Relaxed structures: MoRuNi

Films of MoRuNi with (010) faces were cut to different thicknesses. Each has the bulk's composition, and bare surfaces. Indices refer to the conventional cell of the ordered crystal (P21/m). The in-plane lattice was held at the bulk's, and all atoms relaxed.

MoRuNi (P21/m), relaxed in PBEsol:
{"group": "P2_1/m", "cell": {"a": 4.593, "b": 4.225, "c": 4.607, "beta": 119.24}, "sites": [["Mo", "2e", 0.1779, 0.75, 0.1812], ["Ni", "2e", 0.4938, 0.75, 0.8456], ["Ru", "2e", 0.1793, 0.25, 0.5103]]}

The (010) surface of MoRuNi (P21/m), 4.2 Å film, relaxed in r2SCAN:
6
Lattice="4.6339 0.0098 0 -2.248 4.0179 0 0 0 15.1123" pbc="T T F"
Ru 1.877 0.687 6.563
Ni -0.401 2.01 6.581
Mo 1.926 3.334 6.569
Mo 0.46 0.694 8.543
Ni 2.787 2.018 8.532
Ru 0.509 3.341 8.55

The (010) surface of MoRuNi (P21/m), 4.2 Å film, relaxed in PBEsol:
6
Lattice="4.6068 0 0 -2.2433 4.0076 0 0 0 15.1123" pbc="T T F"
Ru 1.871 0.674 6.567
Ni -0.397 2.001 6.581
Mo 1.918 3.315 6.566
Mo 0.445 0.693 8.547
Ni 2.761 2.007 8.531
Ru 0.493 3.334 8.545

The (010) surface of MoRuNi (P21/m), 6.3 Å film, relaxed in r2SCAN:
9
Lattice="4.6339 0.0098 0 -2.248 4.0179 0 0 0 17.2246" pbc="T T F"
Ru 1.935 0.715 6.555
Ni -0.411 2.03 6.556
Mo 1.945 3.323 6.556
Mo 0.454 0.697 8.612
Ni 2.79 2.039 8.612
Ru 0.461 3.282 8.612
Ru 1.935 0.715 10.669
Ni -0.411 2.03 10.668
Mo 1.945 3.323 10.669

The (010) surface of MoRuNi (P21/m), 6.3 Å film, relaxed in PBEsol:
9
Lattice="4.6068 0 0 -2.2433 4.0076 0 0 0 17.2246" pbc="T T F"
Ru 1.921 0.703 6.565
Ni -0.408 2.021 6.561
Mo 1.93 3.303 6.559
Mo 0.442 0.702 8.612
Ni 2.764 2.032 8.612
Ru 0.45 3.278 8.612
Ru 1.921 0.703 10.66
Ni -0.408 2.021 10.664
Mo 1.93 3.303 10.666

The (010) surface of MoRuNi (P21/m), 8.4 Å film, relaxed in r2SCAN:
12
Lattice="4.6339 0.0098 0 -2.248 4.0179 0 0 0 19.3369" pbc="T T F"
Ru 1.932 0.686 6.54
Ni -0.409 2.019 6.548
Mo 1.95 3.321 6.561
Mo 0.453 0.694 8.574
Ni 2.802 1.998 8.591
Ru 0.45 3.291 8.59
Ru 1.936 0.736 10.746
Ni -0.416 2.03 10.746
Mo 1.933 3.334 10.763
Mo 0.436 0.707 12.776
Ni 2.795 2.009 12.789
Ru 0.454 3.341 12.797

The (010) surface of MoRuNi (P21/m), 8.4 Å film, relaxed in PBEsol:
12
Lattice="4.6068 0 0 -2.2433 4.0076 0 0 0 19.3369" pbc="T T F"
Ru 1.914 0.676 6.554
Ni -0.407 2.009 6.559
Mo 1.933 3.3 6.566
Mo 0.439 0.699 8.585
Ni 2.771 1.991 8.596
Ru 0.435 3.288 8.597
Ru 1.928 0.72 10.74
Ni -0.408 2.016 10.741
Mo 1.925 3.309 10.752
Mo 0.431 0.708 12.771
Ni 2.771 1.999 12.778
Ru 0.45 3.331 12.783

The (010) surface of MoRuNi (P21/m), 10.6 Å film, relaxed in r2SCAN:
15
Lattice="4.6339 0.0098 0 -2.248 4.0179 0 0 0 21.4491" pbc="T T F"
Ru 1.925 0.701 6.544
Ni -0.417 2.028 6.549
Mo 1.952 3.349 6.547
Mo 0.447 0.701 8.596
Ni 2.803 2.01 8.58
Ru 0.443 3.287 8.586
Ru 1.982 0.73 10.725
Ni -0.425 2.047 10.725
Mo 1.939 3.307 10.725
Mo 0.447 0.701 12.854
Ni 2.803 2.01 12.869
Ru 0.443 3.287 12.863
Ru 1.925 0.701 14.905
Ni -0.417 2.028 14.9
Mo 1.952 3.349 14.902

The (010) surface of MoRuNi (P21/m), 10.6 Å film, relaxed in PBEsol:
15
Lattice="4.6068 0 0 -2.2433 4.0076 0 0 0 21.4491" pbc="T T F"
Ru 1.911 0.689 6.561
Ni -0.411 2.016 6.563
Mo 1.937 3.326 6.558
Mo 0.436 0.704 8.606
Ni 2.774 2.004 8.59
Ru 0.431 3.283 8.597
Ru 1.968 0.717 10.725
Ni -0.417 2.037 10.725
Mo 1.928 3.29 10.725
Mo 0.436 0.704 12.844
Ni 2.774 2.004 12.859
Ru 0.431 3.283 12.852
Ru 1.911 0.689 14.888
Ni -0.411 2.016 14.886
Mo 1.937 3.326 14.891
